Crystal record: MoSeTe (P-1)

This crystal was modelled from ReSeTe (P-1) by replacing Re by Mo.

Structure relaxed by rev-vdW-DF2 in the program VASP. Also run on that structure: mTASK (VASP).

Computing times, on virtual CPUs of a shared Intel Xeon server
Method | k-points | One run
rev-vdW-DF2 (VASP) | 6×5×5 | not given
r2SCAN+D3(BJ) (GPAW) | 6×5×5 | 8.7 min on 8 CPUs
mTASK (VASP) | 6×5×5 | not given
HSE06+D3(BJ) (VASP) | 3×3×3 | not given
sX-LDA (VASP) | 3×3×3 | not given
One run is the wall time to compute the 12-atom cell from scratch, at fixed geometry with those k-points, plus any analysis of its bands, orbitals and charges, which differs between methods.

To within 0.02 Å, the relaxed crystal has the higher symmetry C2/m. In a test of crystals so near a higher symmetry, about one in twenty had stopped over 1 meV per atom short of its minimum. mTASK is a more strongly nonlocal form of the meta-GGA TASK, made for the gaps of low-dimensional materials. The density of states is a broadened average over interpolated bands, and can be 20% or more from the value at the Fermi level itself.

The crystal is triclinic (P-1). Its 12-atom cell in POSCAR format:
MoSeTe
1.0
6.607 0.0321 0.0102
3.273 6.3072 -0.2754
1.634 1.3415 6.7326
Se Te Mo
4 4 4
Direct
0.1181 0.3763 0.2753
0.8819 0.6237 0.7247
0.3819 0.6237 0.7247
0.6181 0.3763 0.2753
0.1188 0.8976 0.2301
0.8812 0.1024 0.7699
0.3812 0.1024 0.7699
0.6188 0.8976 0.2301
0.9619 0.3196 0.0134
0.0381 0.6804 0.9866
0.4619 0.3196 0.0134
0.5381 0.6804 0.9866

Method | Formation energy (eV/atom) | Volume per atom (Å³) | Density of states within 0.4 eV of E_F (states/eV per atom)
rev-vdW-DF2 | −0.448 | 23.52 | 0.36
mTASK | n/a | n/a | 0.29

It has no band gap in rev-vdW-DF2, and the states at the Fermi level are mainly Mo d and Te p.